Relaxed structures: Ti3Rh2In3

One point defect at a time was put into Ti3Rh2In3: Rh-on-Ti antisite; In-on-Ti antisite; Ti-on-In antisite. The perfect cell has 24 atoms. Its lattice was held, and the atoms relaxed.

Ti3Rh2In3 (P-62m), relaxed in r2SCAN+SOC:
{"group": "P-62m", "cell": {"a": 7.273, "c": 3.072}, "sites": [["In", "3g", 0, 0.7635, 0.5], ["Rh", "2d", "1/3", "2/3", 0.5], ["Ti", "3f", 0, 0.419, 0]]}

A neutral Rh-on-Ti antisite in Ti3Rh2In3 (P-62m), 24-atom cell, relaxed in r2SCAN:
{"group": "Amm2", "cell": {"a": 9.211, "b": 12.603, "c": 7.276}, "sites": [["In", "2b", 0.5, 0, 0.7634], ["In", "4c", 0.1595, 0, 0.7517], ["In", "4e", 0.5, 0.1183, 0.1211], ["In", "8f", 0.1672, 0.1171, 0.1214], ["Rh", "2a", 0, 0, 0.3732], ["Rh", "4e", 0.5, 0.166, 0.5035], ["Rh", "8f", 0.1675, 0.1718, 0.5044], ["Ti", "4c", 0.3298, 0, 0.4185], ["Ti", "4d", 0, 0.2105, 0.7942], ["Ti", "8f", 0.3324, 0.2095, 0.7955]]}

A neutral Rh-on-Ti antisite in Ti3Rh2In3 (P-62m), 24-atom cell, relaxed in PBEsol:
{"group": "Amm2", "cell": {"a": 9.077, "b": 12.551, "c": 7.247}, "sites": [["In", "2b", 0.5, 0, 0.2373], ["In", "4c", 0.1602, 0, 0.2478], ["In", "4e", 0.5, 0.1186, 0.8784], ["In", "8f", 0.1672, 0.1177, 0.8787], ["Rh", "2a", 0, 0, 0.6256], ["Rh", "4e", 0.5, 0.1661, 0.4962], ["Rh", "8f", 0.1666, 0.1712, 0.4959], ["Ti", "4c", 0.329, 0, 0.5842], ["Ti", "4d", 0, 0.2086, 0.2055], ["Ti", "8f", 0.3325, 0.2083, 0.2036]]}

A neutral Rh-on-Ti antisite in Ti3Rh2In3 (P-62m), 24-atom cell, relaxed in r2SCAN+SOC:
{"group": "Amm2", "cell": {"a": 9.215, "b": 12.597, "c": 7.273}, "sites": [["In", "2b", 0.5, 0, 0.7635], ["In", "4c", 0.1595, 0, 0.7517], ["In", "4e", 0.5, 0.1183, 0.121], ["In", "8f", 0.1672, 0.1171, 0.1214], ["Rh", "2a", 0, 0, 0.3734], ["Rh", "4e", 0.5, 0.166, 0.5035], ["Rh", "8f", 0.1675, 0.1718, 0.5044], ["Ti", "4c", 0.3299, 0, 0.4184], ["Ti", "4d", 0, 0.2105, 0.7942], ["Ti", "8f", 0.3324, 0.2095, 0.7955]]}

A neutral In-on-Ti antisite in Ti3Rh2In3 (P-62m), 24-atom cell, relaxed in r2SCAN:
{"group": "Amm2", "cell": {"a": 9.211, "b": 12.603, "c": 7.276}, "sites": [["In", "2a", 0, 0, 0.409], ["In", "2b", 0.5, 0, 0.7626], ["In", "4c", 0.1667, 0, 0.7685], ["In", "4e", 0.5, 0.1183, 0.1179], ["In", "8f", 0.1719, 0.1209, 0.116], ["Rh", "4e", 0.5, 0.1658, 0.4997], ["Rh", "8f", 0.1715, 0.1688, 0.5022], ["Ti", "4c", 0.3317, 0, 0.4173], ["Ti", "4d", 0, 0.2091, 0.7945], ["Ti", "8f", 0.3355, 0.2086, 0.7898]]}

A neutral In-on-Ti antisite in Ti3Rh2In3 (P-62m), 24-atom cell, relaxed in PBEsol:
{"group": "Amm2", "cell": {"a": 9.077, "b": 12.551, "c": 7.247}, "sites": [["In", "2a", 0, 0, 0.5925], ["In", "2b", 0.5, 0, 0.238], ["In", "4c", 0.167, 0, 0.2315], ["In", "4e", 0.5, 0.1186, 0.8818], ["In", "8f", 0.1715, 0.1214, 0.8838], ["Rh", "4e", 0.5, 0.1658, 0.5006], ["Rh", "8f", 0.1709, 0.1687, 0.4978], ["Ti", "4c", 0.3316, 0, 0.5848], ["Ti", "4d", 0, 0.2075, 0.2045], ["Ti", "8f", 0.3355, 0.2074, 0.2092]]}

A neutral In-on-Ti antisite in Ti3Rh2In3 (P-62m), 24-atom cell, relaxed in r2SCAN+SOC:
{"group": "Amm2", "cell": {"a": 9.215, "b": 12.597, "c": 7.273}, "sites": [["In", "2a", 0, 0, 0.4089], ["In", "2b", 0.5, 0, 0.7626], ["In", "4c", 0.1666, 0, 0.7685], ["In", "4e", 0.5, 0.1183, 0.1179], ["In", "8f", 0.1719, 0.1209, 0.1161], ["Rh", "4e", 0.5, 0.1658, 0.4996], ["Rh", "8f", 0.1715, 0.1688, 0.5023], ["Ti", "4c", 0.3316, 0, 0.4173], ["Ti", "4d", 0, 0.2091, 0.7946], ["Ti", "8f", 0.3355, 0.2085, 0.7898]]}

A neutral Ti-on-In antisite in Ti3Rh2In3 (P-62m), 24-atom cell, relaxed in r2SCAN:
{"group": "Amm2", "cell": {"a": 9.211, "b": 12.603, "c": 7.276}, "sites": [["In", "4c", 0.1717, 0, 0.7641], ["In", "4e", 0.5, 0.1195, 0.1115], ["In", "8f", 0.168, 0.1182, 0.118], ["Rh", "4e", 0.5, 0.1626, 0.5004], ["Rh", "8f", 0.1663, 0.1672, 0.4995], ["Ti", "2a", 0, 0, 0.4181], ["Ti", "2b", 0.5, 0, 0.7764], ["Ti", "4c", 0.3358, 0, 0.4292], ["Ti", "4d", 0, 0.211, 0.7915], ["Ti", "8f", 0.336, 0.2061, 0.7855]]}

A neutral Ti-on-In antisite in Ti3Rh2In3 (P-62m), 24-atom cell, relaxed in PBEsol:
{"group": "Amm2", "cell": {"a": 9.077, "b": 12.551, "c": 7.247}, "sites": [["In", "4c", 0.1709, 0, 0.2368], ["In", "4e", 0.5, 0.1197, 0.8874], ["In", "8f", 0.1683, 0.1185, 0.8819], ["Rh", "4e", 0.5, 0.1629, 0.5005], ["Rh", "8f", 0.1666, 0.1672, 0.5005], ["Ti", "2a", 0, 0, 0.5852], ["Ti", "2b", 0.5, 0, 0.2236], ["Ti", "4c", 0.3361, 0, 0.5736], ["Ti", "4d", 0, 0.2098, 0.2082], ["Ti", "8f", 0.3362, 0.2049, 0.2122]]}

A neutral Ti-on-In antisite in Ti3Rh2In3 (P-62m), 24-atom cell, relaxed in r2SCAN+SOC:
{"group": "Amm2", "cell": {"a": 9.215, "b": 12.597, "c": 7.273}, "sites": [["In", "4c", 0.3282, 0, 0.7641], ["In", "4d", 0, 0.1195, 0.1115], ["In", "8f", 0.332, 0.1182, 0.1179], ["Rh", "4d", 0, 0.1626, 0.5005], ["Rh", "8f", 0.3337, 0.1673, 0.4994], ["Ti", "2a", 0, 0, 0.7766], ["Ti", "2b", 0.5, 0, 0.4183], ["Ti", "4c", 0.1642, 0, 0.4293], ["Ti", "4e", 0.5, 0.211, 0.7915], ["Ti", "8f", 0.1639, 0.2061, 0.7854]]}
